Computed properties of Ag2SiSe3 (Cmc21)

The starting structure is a calculated one, made by putting other elements into a structure from the Materials Project or the Crystallography Open Database and relaxing it with the learned potential PET-OMat.

Method
Structure relaxed by HSE06 in our DFT code. Relaxed separately: r2SCAN (our DFT code) and the machine-learned potential SevenNet-l3i5.

Computing times, on virtual CPUs of a shared AMD EPYC server
Method | k-points | One run
HSE06 (our DFT code) | 4×4×4 | 2.1 min on 4 CPUs
HSE06 (VASP) | 3×3×3 | not given
r2SCAN (our DFT code) | 4×4×4 | 1.8 min on 1 CPU
revTPSS (VASP) | 4×4×4 | not given
HISS (our DFT code) | 2×2×2 | 91 s on 1 CPU
SevenNet-l3i5 | n/a | under 1 s on 1 CPU
One run is the wall time to compute the 12-atom cell from scratch, at fixed geometry with those k-points, plus any analysis of its bands, orbitals and charges, which differs between methods. Semilocal runs correct the energies, forces and stresses of HSE06 (VASP) for a coarse k-mesh, and a single run's time leaves them out.

Structure
The crystal is orthorhombic (Cmc21). Its primitive cell in extended XYZ format, in Å:
12
Lattice="6.1674 -3.6628 0 6.1674 3.6628 0 0 0 6.6576" pbc="T T T"
Si 6.167 -1.147 3.103
Si 6.167 1.147 6.431
Se 6.167 -1 5.504
Se 6.167 1 2.175
Se 8.066 -2.2 2.586
Se 4.269 2.2 5.915
Se 4.269 -2.2 2.586
Se 8.066 2.2 5.915
Ag 1.898 1.077 6.634
Ag 10.437 -1.077 3.305
Ag 10.437 1.077 6.634
Ag 1.898 -1.077 3.305

Properties
Property | HSE06 | r2SCAN | SevenNet-l3i5
Band gap (eV) | 1.57 | 0.96 | n/a
Formation energy (eV/atom) | −0.363 | −0.320 | −0.271
Volume per atom (Å³) | 25.07 | 24.74 | 25.44
Bulk modulus (GPa) | n/a | n/a | 42
Harmonic-mean electron mass (m_e) | n/a | 0.148 | n/a
Harmonic-mean hole mass (m_e) | n/a | 0.75 | n/a

In HSE06 the gap is indirect; the conduction edge is mainly Se s and Ag s. HLE16 in the program VASP disagrees on the harmonic-mean hole mass, giving 1.05 m_e. LDA in the program VASP disagrees on the band gap, giving 0.39 eV.

Stability
At 0 K, PBEsol in our DFT code finds no imaginary vibration at the zone centre.